Relaxed structures: YSn3

Films of YSn3 with (111) faces were cut to different thicknesses. Each has the bulk's composition, and bare surfaces. The in-plane lattice was held at the bulk's, and all atoms relaxed.

The (111) surface of YSn3 (Pm-3m), 5.4 Å film, relaxed in r2SCAN (VASP):
8
Lattice="6.6435 0 0 -3.3218 5.7535 0 0 0 15.6815" pbc="T T F"
Sn 0 1.829 6.433
Sn -1.738 4.839 6.433
Sn 1.738 4.839 6.433
Y 3.322 1.918 6.647
Y 0 3.836 9.034
Sn 1.584 0.915 9.248
Sn 5.059 0.915 9.248
Sn 3.322 3.924 9.248

The (111) surface of YSn3 (Pm-3m), 5.4 Å film, relaxed in PBEsol (Quantum ESPRESSO):
8
Lattice="6.5627 0 0 -3.2813 5.6834 0 0 0 15.6815" pbc="T T F"
Sn 0 1.836 6.444
Sn -1.691 4.765 6.444
Sn 1.691 4.765 6.444
Y 3.281 1.894 6.619
Y 0 3.789 9.063
Sn 1.59 0.918 9.237
Sn 4.972 0.918 9.237
Sn 3.281 3.847 9.237

The (111) surface of YSn3 (Pm-3m), 8.0 Å film, relaxed in r2SCAN (VASP):
12
Lattice="6.6435 0 0 -3.3218 5.7535 0 0 0 18.363" pbc="T T F"
Sn 0 1.963 6.386
Sn -1.622 4.772 6.386
Sn 1.622 4.772 6.386
Y 3.322 1.918 6.707
Sn 1.661 0.959 9.182
Sn 4.983 0.959 9.182
Y 0 3.836 9.182
Sn 3.322 3.836 9.182
Y 0 0 11.656
Sn -1.622 2.899 11.978
Sn 1.622 2.899 11.978
Sn 0 5.708 11.978

The (111) surface of YSn3 (Pm-3m), 8.0 Å film, relaxed in PBEsol (Quantum ESPRESSO):
12
Lattice="6.5627 0 0 -3.2813 5.6834 0 0 0 18.363" pbc="T T F"
Sn 0 1.916 6.423
Sn -1.622 4.725 6.423
Sn 1.622 4.725 6.423
Y 3.281 1.894 6.728
Sn 1.641 0.947 9.182
Sn 4.922 0.947 9.182
Y 0 3.789 9.182
Sn 3.281 3.789 9.182
Y 0 0 11.635
Sn -1.622 2.853 11.94
Sn 1.622 2.853 11.94
Sn 0 5.661 11.94

The (111) surface of YSn3 (Pm-3m), 10.7 Å film, relaxed in r2SCAN (VASP):
16
Lattice="6.6435 0 0 -3.3218 5.7535 0 0 0 21.0445" pbc="T T F"
Sn 0 2.025 6.369
Sn -1.568 4.741 6.369
Sn 1.568 4.741 6.369
Y 3.322 1.918 6.706
Sn 1.613 0.931 9.118
Sn 5.03 0.931 9.118
Sn 3.322 3.891 9.118
Y 0 3.836 9.314
Y 0 0 11.731
Sn -1.613 2.904 11.927
Sn 1.613 2.904 11.927
Sn 0 5.698 11.927
Y 3.322 1.918 14.338
Sn 0 1.811 14.675
Sn -1.753 4.848 14.675
Sn 1.753 4.848 14.675
